Tetragonal Al4Pb from first principles

Al4Pb was built from Al4Si (I4/m) by replacing Si by Pb.

How was it computed?
We optimised the atoms and lattice with plane-wave r2SCAN in our DFT code, keeping the symmetry. We then ran RPA@r2SCAN (VASP) on the result. For comparison we relaxed it with the hybrid HSE06 (our DFT code) and PBEsol (our DFT code).

Computing times, on virtual CPUs of a shared AMD EPYC server
Method | k-points | One run
r2SCAN (our DFT code) | 10×10×10 | 41 s on 1 CPU
r2SCAN (VASP) | 10×10×10 | not given
PBEsol (our DFT code) | 10×10×10 | 39 s on 1 CPU
mBEEF (VASP) | 10×10×10 | not given
TPSS (VASP) | 10×10×10 | not given
HSE06 (our DFT code) | 8×8×8 | 40 s on 4 CPUs
RPA@r2SCAN (VASP) | n/a | not given
One run is the wall time to compute the 5-atom cell from scratch, at fixed geometry with those k-points, plus any analysis of its bands, orbitals and charges, which differs between methods. The RPA's time for a cell covers about twenty starts of its program, on the primitive cell and several k-meshes, which count as one run.

The RPA's numerical error is about 5 meV per atom in a crystal with a clear gap and 15 in one without, or at times three times that, so it doesn't resolve smaller differences. HSE06 tends to make a metal's bands too wide and its moments too large, so a GGA is often nearer to measurement. The density of states is a broadened average over interpolated bands, and can be 20% or more from the value at the Fermi level itself.

Where are the atoms?
The crystal is tetragonal, I4/m (No. 87), with a = 6.771 Å, c = 4.269 Å. Its sites are Al 8h (0.188, 0.416, 0); Pb 2a (0, 0, 0).

What does the calculation predict?
Method | Formation energy (eV/atom) | Volume per atom (Å³) | Density of states at E_F (states/eV per atom) | Highest phonon at Γ (cm⁻¹)
r2SCAN | 0.280 | 19.57 | 0.41 | 272
HSE06 | 0.236 | 19.97 | 0.39 | 269
PBEsol | 0.209 | 19.67 | 0.44 | 261
RPA@r2SCAN | 0.198 | n/a | n/a | n/a

It has no band gap in r2SCAN, and the states at the Fermi level are mainly Al p and Al s. It has none in HSE06 either.

What is known of its stability?
At 0 K, r2SCAN finds no imaginary vibration at the zone centre, though the machine-learned potential MACE-MPA-0 finds it unstable against strain. In r2SCAN it is unstable against its elements.